Relaxed structures: Nb2S5

Films of Nb2S5 with (100) faces were cut to different thicknesses. Each has the bulk's composition, and bare surfaces. The in-plane lattice was held at the bulk's, and all atoms relaxed.

The (100) surface of Nb2S5 (C2), 7.8 Å film, relaxed in PBE:
14
Lattice="7.2704 0 0 0 6.6357 0 0 0 19.8738" pbc="T T F"
S 1.388 1.188 6.75
S 3.035 4.388 7.198
S 6.654 4.095 7.363
Nb 1.421 2.83 8.129
Nb 4.732 3.741 8.635
S 3.23 2.185 9.658
S 6.748 2.203 9.759
S 4.87 5.521 10.115
S 1.118 5.503 10.216
Nb 6.886 0.424 11.238
Nb 2.927 6.148 11.745
S 4.964 0.777 12.511
S 1.313 1.07 12.676
S 2.96 4.506 13.124

The (100) surface of Nb2S5 (C2), 11.7 Å film, relaxed in PBE:
21
Lattice="7.2704 0 0 0 6.6357 0 0 0 23.7794" pbc="T T F"
S 4.177 3.78 6.603
S 1.888 1.119 7.255
S 0.049 4.342 7.582
Nb 2.174 3.216 7.713
Nb 5.368 3.467 8.658
S 5.79 1.272 8.961
S 3.141 3.423 9.772
S 1.234 0.316 10.42
S 5.952 4.486 10.841
Nb 6.22 0.078 11.173
S 4.11 0.943 11.89
Nb 2.001 0.078 12.606
S 2.269 4.486 12.939
S 6.986 0.316 13.36
S 5.079 3.423 14.007
S 2.43 1.272 14.819
Nb 2.853 3.467 15.121
Nb 6.047 3.216 16.066
S 0.901 4.342 16.197
S 6.333 1.119 16.524
S 4.044 3.78 17.177

The (100) surface of Nb2S5 (C2), 15.6 Å film, relaxed in PBE:
28
Lattice="7.2704 0 0 0 6.6357 0 0 0 27.685" pbc="T T F"
S 4.147 3.929 6.7
S 1.867 1.18 7.174
S 0.028 4.361 7.646
Nb 2.155 3.245 7.765
Nb 5.342 3.501 8.737
S 5.853 1.287 8.902
S 3.118 3.269 9.832
S 1.285 6.521 10.222
S 5.886 4.475 10.9
Nb 6.28 0.099 11.02
S 4.14 0.886 11.778
Nb 2.052 6.631 12.419
S 2.259 4.466 12.981
S 7.114 0.729 13.104
S 4.979 4.047 14.581
S 2.564 1.148 14.704
Nb 2.771 3.313 15.266
S 0.683 4.203 15.907
Nb 5.814 3.417 16.665
S 6.208 1.157 16.785
S 3.538 3.203 17.463
S 1.705 6.587 17.853
S 6.24 4.605 18.783
Nb 6.752 0.183 18.948
Nb 2.668 6.563 19.92
S 4.795 1.043 20.039
S 2.956 4.498 20.511
S 0.676 0.611 20.985

The (100) surface of Nb2S5 (C2), 19.5 Å film, relaxed in PBE:
35
Lattice="7.2704 0 0 0 6.6357 0 0 0 31.5906" pbc="T T F"
S 4.137 3.941 6.697
S 1.852 1.199 7.176
S 0.015 4.378 7.642
Nb 2.143 3.265 7.762
Nb 5.331 3.522 8.738
S 5.838 1.307 8.919
S 3.107 3.294 9.83
S 1.296 6.566 10.249
S 5.881 4.503 10.896
Nb 6.296 0.121 11.03
S 4.148 0.918 11.829
Nb 2.073 0.02 12.455
S 2.282 4.468 12.939
S 7.113 0.726 13.121
S 5.054 3.565 14.292
S 2.497 1.068 14.809
Nb 2.796 3.272 15.146
S 0.713 4.25 15.795
Nb 5.9 3.272 16.445
S 6.199 1.068 16.781
S 3.642 3.565 17.298
S 1.583 0.726 18.47
S 6.414 4.468 18.651
Nb 6.623 0.02 19.136
S 4.548 0.918 19.761
Nb 2.399 0.121 20.56
S 2.815 4.503 20.694
S 0.129 6.566 21.342
S 5.589 3.294 21.761
S 2.858 1.307 22.671
Nb 3.365 3.522 22.853
Nb 6.553 3.265 23.828
S 1.411 4.378 23.949
S 6.844 1.199 24.415
S 4.559 3.941 24.893
